Relaxed structures: CdHg3S2Te2

In CdHg3S2Te2, a fraction x of the Te atoms was replaced by Se. Every composition used one cell of 8 atoms with 2 of these sites, and the atoms and the lattice relaxed.

CdHg3S2Te2 (Amm2), relaxed in TM (VASP):
{"group": "Amm2", "cell": {"a": 4.421, "b": 8.832, "c": 12.302}, "sites": [["Cd", "2a", 0, 0, 0.9829], ["Hg", "2a", 0, 0, 0.4883], ["Hg", "4e", 0.5, 0.2472, 0.2637], ["S", "4d", 0, 0.2499, 0.376], ["Te", "2b", 0.5, 0, 0.1226], ["Te", "2b", 0.5, 0, 0.6268]]}

CdHg3S2Te2 (Amm2), relaxed in r2SCANh (VASP):
{"group": "Amm2", "cell": {"a": 4.432, "b": 8.817, "c": 12.386}, "sites": [["Cd", "2a", 0, 0, 0.984], ["Hg", "2a", 0, 0, 0.4884], ["Hg", "4e", 0.5, 0.2482, 0.2637], ["S", "4d", 0, 0.2499, 0.8755], ["Te", "2b", 0.5, 0, 0.1235], ["Te", "2b", 0.5, 0, 0.6257]]}

CdHg3S2Te2 (Amm2), relaxed in HSE06 (VASP):
{"group": "Amm2", "cell": {"a": 4.43, "b": 8.871, "c": 12.372}, "sites": [["Cd", "2a", 0, 0, 0.9841], ["Hg", "2a", 0, 0, 0.4892], ["Hg", "4e", 0.5, 0.2474, 0.2624], ["S", "4d", 0, 0.2498, 0.3758], ["Te", "2b", 0.5, 0, 0.1236], ["Te", "2b", 0.5, 0, 0.6265]]}

CdHg3S2TeSe (Amm2), relaxed in PBEsol (GPAW):
{"group": "Amm2", "cell": {"a": 4.314, "b": 8.621, "c": 12.204}, "sites": [["Cd", "2a", 0, 0, 0.9824], ["Hg", "2a", 0, 0, 0.4969], ["Hg", "4e", 0.5, 0.2446, 0.7598], ["S", "4d", 0, 0.249, 0.3761], ["Se", "2b", 0.5, 0, 0.626], ["Te", "2b", 0.5, 0, 0.1229]]}

CdHg3S2TeSe (Amm2), relaxed in TM (VASP):
{"group": "Amm2", "cell": {"a": 4.338, "b": 8.667, "c": 12.222}, "sites": [["Cd", "2a", 0, 0, 0.9801], ["Hg", "2a", 0, 0, 0.4991], ["Hg", "4e", 0.5, 0.246, 0.7599], ["S", "4d", 0, 0.2466, 0.3759], ["Se", "2b", 0.5, 0, 0.6273], ["Te", "2b", 0.5, 0, 0.1219]]}

CdHg3S2TeSe (Amm2), relaxed in r2SCANh (VASP):
{"group": "Amm2", "cell": {"a": 4.341, "b": 8.683, "c": 12.252}, "sites": [["Cd", "2a", 0, 0, 0.9814], ["Hg", "2a", 0, 0, 0.498], ["Hg", "4e", 0.5, 0.2452, 0.7597], ["S", "4d", 0, 0.2478, 0.3758], ["Se", "2b", 0.5, 0, 0.6265], ["Te", "2b", 0.5, 0, 0.1232]]}

CdHg3S2TeSe (Amm2), relaxed in HSE06 (VASP):
{"group": "Amm2", "cell": {"a": 4.365, "b": 8.696, "c": 12.229}, "sites": [["Cd", "2a", 0, 0, 0.9829], ["Hg", "2a", 0, 0, 0.4978], ["Hg", "4e", 0.5, 0.2465, 0.7593], ["S", "4d", 0, 0.248, 0.3757], ["Se", "2b", 0.5, 0, 0.6264], ["Te", "2b", 0.5, 0, 0.123]]}

CdHg3S2Se2 (Amm2), relaxed in PBEsol (GPAW):
{"group": "Amm2", "cell": {"a": 4.247, "b": 8.48, "c": 12.013}, "sites": [["Cd", "2a", 0, 0, 0.9942], ["Hg", "2a", 0, 0, 0.4936], ["Hg", "4e", 0.5, 0.2492, 0.2562], ["S", "4d", 0, 0.248, 0.876], ["Se", "2b", 0.5, 0, 0.1229], ["Se", "2b", 0.5, 0, 0.6249]]}

CdHg3S2Se2 (Amm2), relaxed in HSE06 (VASP):
{"group": "Amm2", "cell": {"a": 4.282, "b": 8.557, "c": 12.05}, "sites": [["Cd", "2a", 0, 0, 0.9943], ["Hg", "2a", 0, 0, 0.4944], ["Hg", "4e", 0.5, 0.2488, 0.2557], ["S", "4d", 0, 0.2491, 0.8755], ["Se", "2b", 0.5, 0, 0.1237], ["Se", "2b", 0.5, 0, 0.6252]]}
